Trigonal Hf3Si2O10 from first principles

This crystal was modelled from Hf3Ti2O10 (R-3m; itself made from HfO2 by substitution) by replacing Ti by V, then replacing V by Si.

We optimised the atoms and lattice with plane-wave r2SCAN in VASP, keeping the symmetry. For comparison we relaxed it with PBEsol (VASP) and the machine-learned potential PET-OMat-S.

Computing times, on virtual CPUs of a shared Intel Xeon server
Method | k-points | One run
r2SCAN (VASP) | 10×10×10 | 2.7 min on 8 CPUs
PBEsol (VASP) | 10×10×10 | 1.8 min on 6 CPUs
PET-OMat-S | n/a | under 1 s on 1 CPU
One run is the wall time to compute the 15-atom cell from scratch, at fixed geometry with those k-points, plus any analysis of its bands, orbitals and charges, which differs between methods.

A machine-learned potential finds that this structure, once disturbed, distorts and gains at least 323 meV per atom.

data_Hf3Si2O10
_symmetry_space_group_name_H-M 'R-3m'
_symmetry_Int_Tables_number 166
_cell_length_a 3.538
_cell_length_b 3.538
_cell_length_c 39.588
_cell_angle_alpha 90
_cell_angle_beta 90
_cell_angle_gamma 120
loop_
_atom_site_label
_atom_site_fract_x
_atom_site_fract_y
_atom_site_fract_z
O1 0 0 0.4424
O2 0 0 0.2567
O3 0 0 0.1471
O4 0 0 0.3529
O5 0 0 0.0529
Si1 0 0 0.3981
Hf1 0 0 0.2047
Hf2 0 0 0

Property | Method and value
Band gap (eV) | r2SCAN gives 2.59, PBEsol gives 2.05
Formation energy (eV/atom) | r2SCAN gives −2.940, PBEsol gives −2.828
Volume per atom (Å³) | r2SCAN gives 9.54, PBEsol gives 9.50, PET-OMat-S gives 9.78
Harmonic-mean electron mass (m_e) | r2SCAN gives 1.126, PBEsol gives 1.052
Harmonic-mean hole mass (m_e) | r2SCAN gives 1.27, PBEsol gives 1.21

In r2SCAN the gap is direct; the valence edge is mainly O p; the conduction edge is mainly Hf d.

At 0 K, PET-OMat-S finds it unstable, with imaginary vibration at the zone centre (down to 301i cm⁻¹).